Cu6InSb (Pmm2)

Cu6InSb was derived from Cu6InBi (Pmm2; itself made from Ag3Sn by substitution) by replacing Bi by Sb.

Structure relaxed by PBE in the program GPAW. Relaxed separately: the machine-learned potential SevenNet-l3i5 and PBEsol (VASP).

Computing times, on virtual CPUs of a shared server
Method | k-points | One run
PBE (GPAW) | 9×7×8 | 2.9 min on 4 CPUs
PBEsol (VASP) | 9×7×8 | not given
r2SCAN (VASP) | 9×7×8 | not given
SevenNet-l3i5 | n/a | under 1 s on 1 CPU
One run is the wall time to compute the 8-atom cell from scratch, at fixed geometry with those k-points, plus any analysis of its bands, orbitals and charges, which differs between methods.

The density of states is a broadened average over interpolated bands, and can be 20% or more from the value at the Fermi level itself.

Formation energy (eV/atom): PBE gives 0.026, SevenNet-l3i5 gives 0.026, PBEsol gives 0.018
Volume per atom (Å³): PBE gives 14.75, SevenNet-l3i5 gives 14.48, PBEsol gives 13.95
Bulk modulus (GPa): SevenNet-l3i5 gives 109
Density of states at E_F (states/eV per atom): PBE gives 0.28, PBEsol gives 0.27

It has no band gap in PBE.

At 0 K, SevenNet-l3i5 finds no imaginary vibration in a supercell of 64 atoms. In PBE it is unstable against its elements.

data_Cu6InSb
_symmetry_space_group_name_H-M 'Pmm2'
_symmetry_Int_Tables_number 25
_cell_length_a 4.305
_cell_length_b 5.565
_cell_length_c 4.927
_cell_angle_alpha 90
_cell_angle_beta 90
_cell_angle_gamma 90
loop_
_atom_site_label
_atom_site_fract_x
_atom_site_fract_y
_atom_site_fract_z
Cu1 0.5 0 0.7085
Cu2 0 0.5 0.2935
Cu3 0 0.2477 0.8471
Cu4 0.5 0.2563 0.1511
In1 0.5 0.5 0.6533
Sb1 0 0 0.3484